Relaxed structures: HfTiSnS6

In HfTiSnS6, one Hf atom in 4 was replaced by V or Zr. All runs used one cell of 36 atoms, in which the atoms and the lattice relaxed.

HfTiSnS6 (P3m1), relaxed in HSE06+D3(BJ):
{"group": "P3m1", "cell": {"a": 3.534, "c": 16.933}, "sites": [["Hf", "1a", 0, 0, 0.3371], ["S", "1b", "1/3", "2/3", 0.0845], ["S", "1b", "1/3", "2/3", 0.4241], ["S", "1b", "1/3", "2/3", 0.7446], ["S", "1c", "2/3", "1/3", 0.2502], ["S", "1c", "2/3", "1/3", 0.5874], ["S", "1c", "2/3", "1/3", 0.9092], ["Sn", "1a", 0, 0, 0.9969], ["Ti", "1a", 0, 0, 0.666]]}

V substituting for Hf in HfTiSnS6 (P3m1), 1 in 4, spin-polarized, relaxed in r2SCAN+D3(BJ):
{"group": "P3m1", "cell": {"a": 7.1, "c": 17.461}, "sites": [["Hf", "3d", 0.5005, 0.001, 0.6627], ["S", "1b", "1/3", "2/3", 0.0883], ["S", "1b", "1/3", "2/3", 0.4131], ["S", "1b", "1/3", "2/3", 0.7461], ["S", "1c", "2/3", "1/3", 0.259], ["S", "1c", "2/3", "1/3", 0.5781], ["S", "1c", "2/3", "1/3", 0.9163], ["S", "3d", 0.1603, 0.3206, 0.5808], ["S", "3d", 0.1666, 0.3332, 0.9166], ["S", "3d", 0.1671, 0.3342, 0.2587], ["S", "3d", 0.3187, 0.1593, 0.743], ["S", "3d", 0.3324, 0.1662, 0.4125], ["S", "3d", 0.3335, 0.1668, 0.0883], ["Sn", "1a", 0, 0, 0.0025], ["Sn", "3d", 0.5, 0, 0.0024], ["Ti", "1a", 0, 0, 0.334], ["Ti", "3d", 0.5004, 0.0009, 0.3363], ["V", "1a", 0, 0, 0.6592]]}

V substituting for Hf in HfTiSnS6 (P3m1), 1 in 4, spin-polarized, relaxed in rVV10:
{"group": "P3m1", "cell": {"a": 7.2, "c": 17.377}, "sites": [["Hf", "3d", 0.5001, 0.0001, 0.6626], ["S", "1b", "1/3", "2/3", 0.0904], ["S", "1b", "1/3", "2/3", 0.4139], ["S", "1b", "1/3", "2/3", 0.7478], ["S", "1c", "2/3", "1/3", 0.2577], ["S", "1c", "2/3", "1/3", 0.5772], ["S", "1c", "2/3", "1/3", 0.9134], ["S", "3d", 0.1594, 0.3188, 0.5802], ["S", "3d", 0.1665, 0.333, 0.9139], ["S", "3d", 0.167, 0.3341, 0.2573], ["S", "3d", 0.3188, 0.1594, 0.7448], ["S", "3d", 0.3325, 0.1662, 0.4132], ["S", "3d", 0.3337, 0.1669, 0.0905], ["Sn", "1a", 0, 0, 0.0024], ["Sn", "3d", 0.5, 0, 0.002], ["Ti", "1a", 0, 0, 0.3346], ["Ti", "3d", 0.5001, 0.0001, 0.3357], ["V", "1a", 0, 0, 0.6622]]}

Zr substituting for Hf in HfTiSnS6 (P3m1), 1 in 4, relaxed in r2SCAN+D3(BJ):
{"group": "P3m1", "cell": {"a": 7.164, "c": 17.493}, "sites": [["Hf", "3d", 0.5, 0, 0.6624], ["S", "1b", "1/3", "2/3", 0.0884], ["S", "1b", "1/3", "2/3", 0.4103], ["S", "1b", "1/3", "2/3", 0.7457], ["S", "1c", "2/3", "1/3", 0.2585], ["S", "1c", "2/3", "1/3", 0.579], ["S", "1c", "2/3", "1/3", 0.9183], ["S", "3d", 0.1662, 0.3323, 0.2581], ["S", "3d", 0.1666, 0.3333, 0.9183], ["S", "3d", 0.168, 0.3359, 0.5787], ["S", "3d", 0.3334, 0.1667, 0.0885], ["S", "3d", 0.3346, 0.1673, 0.4102], ["S", "3d", 0.336, 0.168, 0.7461], ["Sn", "1a", 0, 0, 0.0034], ["Sn", "3d", 0, 0.5, 0.0034], ["Ti", "1a", 0, 0, 0.3421], ["Ti", "3d", 0.0057, 0.5028, 0.3316], ["Zr", "1a", 0, 0, 0.6624]]}

Zr substituting for Hf in HfTiSnS6 (P3m1), 1 in 4, relaxed in rVV10:
{"group": "P3m1", "cell": {"a": 7.271, "c": 17.405}, "sites": [["Hf", "3d", 0, 0.5, 0.6627], ["S", "1b", "1/3", "2/3", 0.0907], ["S", "1b", "1/3", "2/3", 0.4112], ["S", "1b", "1/3", "2/3", 0.7472], ["S", "1c", "2/3", "1/3", 0.258], ["S", "1c", "2/3", "1/3", 0.5782], ["S", "1c", "2/3", "1/3", 0.9158], ["S", "3d", 0.1666, 0.3331, 0.9158], ["S", "3d", 0.1666, 0.3332, 0.2566], ["S", "3d", 0.1678, 0.3355, 0.578], ["S", "3d", 0.3336, 0.1668, 0.0909], ["S", "3d", 0.3344, 0.1672, 0.4108], ["S", "3d", 0.3357, 0.1679, 0.7475], ["Sn", "1a", 0, 0, 0.0035], ["Sn", "3d", 0.5, 0, 0.0032], ["Ti", "1a", 0, 0, 0.3464], ["Ti", "3d", 0.0095, 0.5048, 0.3297], ["Zr", "1a", 0, 0, 0.6628]]}

Zr substituting for Hf in HfTiSnS6 (P3m1), 1 in 4, relaxed in HSE06+D3(BJ):
{"group": "P3m1", "cell": {"a": 7.073, "c": 16.926}, "sites": [["Hf", "3d", 0.5, 0, 0.6625], ["S", "1b", "1/3", "2/3", 0.0908], ["S", "1b", "1/3", "2/3", 0.4129], ["S", "1b", "1/3", "2/3", 0.7494], ["S", "1c", "2/3", "1/3", 0.2557], ["S", "1c", "2/3", "1/3", 0.5756], ["S", "1c", "2/3", "1/3", 0.9156], ["S", "3d", 0.1666, 0.3332, 0.2557], ["S", "3d", 0.1667, 0.3333, 0.9156], ["S", "3d", 0.1675, 0.3351, 0.5754], ["S", "3d", 0.3333, 0.1667, 0.0908], ["S", "3d", 0.3334, 0.1667, 0.4129], ["S", "3d", 0.3351, 0.1675, 0.7497], ["Sn", "1a", 0, 0, 0.0032], ["Sn", "3d", 0, 0.5, 0.0032], ["Ti", "1a", 0, 0, 0.3347], ["Ti", "3d", 0.0003, 0.5001, 0.3341], ["Zr", "1a", 0, 0, 0.6625]]}
